Relaxed structures: YAu2AgGa2

In YAu2AgGa2, every Y atom was replaced by Sc, La or Lu. Each began in the structure of YAu2AgGa2, and the atoms and the lattice relaxed within its symmetry.

YAu2AgGa2 (P-3m1), relaxed in PBEsol (our DFT code):
{"group": "P-3m1", "cell": {"a": 4.457, "c": 6.426}, "sites": [["Ag", "1b", 0, 0, 0.5], ["Au", "2d", "1/3", "2/3", 0.2688], ["Ga", "2d", "1/3", "2/3", 0.7155], ["Y", "1a", 0, 0, 0]]}

YAu2AgGa2 (P-3m1), relaxed in AM05 (VASP):
{"group": "P-3m1", "cell": {"a": 4.459, "c": 6.4}, "sites": [["Ag", "1b", 0, 0, 0.5], ["Au", "2d", "1/3", "2/3", 0.269], ["Ga", "2d", "1/3", "2/3", 0.7158], ["Y", "1a", 0, 0, 0]]}

YAu2AgGa2 (P-3m1), relaxed in r2SCAN+D3(BJ)+SOC (our DFT code):
{"group": "P-3m1", "cell": {"a": 4.432, "c": 6.54}, "sites": [["Ag", "1b", 0, 0, 0.5], ["Au", "2d", "1/3", "2/3", 0.2683], ["Ga", "2d", "1/3", "2/3", 0.7111], ["Y", "1a", 0, 0, 0]]}

ScAu2AgGa2 (P-3m1), relaxed in AM05 (VASP):
{"group": "P-3m1", "cell": {"a": 4.438, "c": 6.026}, "sites": [["Ag", "1b", 0, 0, 0.5], ["Au", "2d", "1/3", "2/3", 0.2458], ["Ga", "2d", "1/3", "2/3", 0.7365], ["Sc", "1a", 0, 0, 0]]}

ScAu2AgGa2 (P-3m1), relaxed in r2SCAN+D3(BJ)+SOC (our DFT code):
{"group": "P-3m1", "cell": {"a": 4.422, "c": 6.099}, "sites": [["Ag", "1b", 0, 0, 0.5], ["Au", "2d", "1/3", "2/3", 0.2427], ["Ga", "2d", "1/3", "2/3", 0.7379], ["Sc", "1a", 0, 0, 0]]}

LaAu2AgGa2 (P-3m1), relaxed in PBEsol (our DFT code):
{"group": "P-3m1", "cell": {"a": 4.45, "c": 6.966}, "sites": [["Ag", "1b", 0, 0, 0.5], ["Au", "2d", "1/3", "2/3", 0.2888], ["Ga", "2d", "1/3", "2/3", 0.6942], ["La", "1a", 0, 0, 0]]}

LaAu2AgGa2 (P-3m1), relaxed in AM05 (VASP):
{"group": "P-3m1", "cell": {"a": 4.448, "c": 6.958}, "sites": [["Ag", "1b", 0, 0, 0.5], ["Au", "2d", "1/3", "2/3", 0.2892], ["Ga", "2d", "1/3", "2/3", 0.6935], ["La", "1a", 0, 0, 0]]}

LaAu2AgGa2 (P-3m1), relaxed in r2SCAN+D3(BJ)+SOC (our DFT code):
{"group": "P-3m1", "cell": {"a": 4.436, "c": 7.067}, "sites": [["Ag", "1b", 0, 0, 0.5], ["Au", "2d", "1/3", "2/3", 0.2883], ["Ga", "2d", "1/3", "2/3", 0.6906], ["La", "1a", 0, 0, 0]]}

LuAu2AgGa2 (P-3m1), relaxed in PBEsol (our DFT code):
{"group": "P-3m1", "cell": {"a": 4.461, "c": 6.238}, "sites": [["Ag", "1b", 0, 0, 0.5], ["Au", "2d", "1/3", "2/3", 0.2552], ["Ga", "2d", "1/3", "2/3", 0.7233], ["Lu", "1a", 0, 0, 0]]}

LuAu2AgGa2 (P-3m1), relaxed in AM05 (VASP):
{"group": "P-3m1", "cell": {"a": 4.461, "c": 6.224}, "sites": [["Ag", "1b", 0, 0, 0.5], ["Au", "2d", "1/3", "2/3", 0.2564], ["Ga", "2d", "1/3", "2/3", 0.7231], ["Lu", "1a", 0, 0, 0]]}

LuAu2AgGa2 (P-3m1), relaxed in r2SCAN+D3(BJ)+SOC (our DFT code):
{"group": "P-3m1", "cell": {"a": 4.442, "c": 6.296}, "sites": [["Ag", "1b", 0, 0, 0.5], ["Au", "2d", "1/3", "2/3", 0.2533], ["Ga", "2d", "1/3", "2/3", 0.7236], ["Lu", "1a", 0, 0, 0]]}

ScAu2AgGa2 (P-3m1), held on the lattice of YAu2AgGa2, relaxed in r2SCAN (our DFT code):
{"group": "P-3m1", "cell": {"a": 4.456, "c": 6.64}, "sites": [["Ag", "1b", 0, 0, 0.5], ["Au", "2d", "1/3", "2/3", 0.2344], ["Ga", "2d", "1/3", "2/3", 0.7416], ["Sc", "1a", 0, 0, 0]]}

ScAu2AgGa2 (P-3m1), held on the lattice of YAu2AgGa2, relaxed in PBEsol (our DFT code):
{"group": "P-3m1", "cell": {"a": 4.457, "c": 6.426}, "sites": [["Ag", "1b", 0, 0, 0.5], ["Au", "2d", "1/3", "2/3", 0.2403], ["Ga", "2d", "1/3", "2/3", 0.7347], ["Sc", "1a", 0, 0, 0]]}

ScAu2AgGa2 (P-3m1), held on the lattice of YAu2AgGa2, relaxed in AM05 (VASP):
{"group": "P-3m1", "cell": {"a": 4.459, "c": 6.4}, "sites": [["Ag", "1b", 0, 0, 0.5], ["Au", "2d", "1/3", "2/3", 0.2414], ["Ga", "2d", "1/3", "2/3", 0.7348], ["Sc", "1a", 0, 0, 0]]}

ScAu2AgGa2 (P-3m1), held on the lattice of YAu2AgGa2, relaxed in r2SCAN+D3(BJ)+SOC (our DFT code):
{"group": "P-3m1", "cell": {"a": 4.432, "c": 6.541}, "sites": [["Ag", "1b", 0, 0, 0.5], ["Au", "2d", "1/3", "2/3", 0.2359], ["Ga", "2d", "1/3", "2/3", 0.7403], ["Sc", "1a", 0, 0, 0]]}
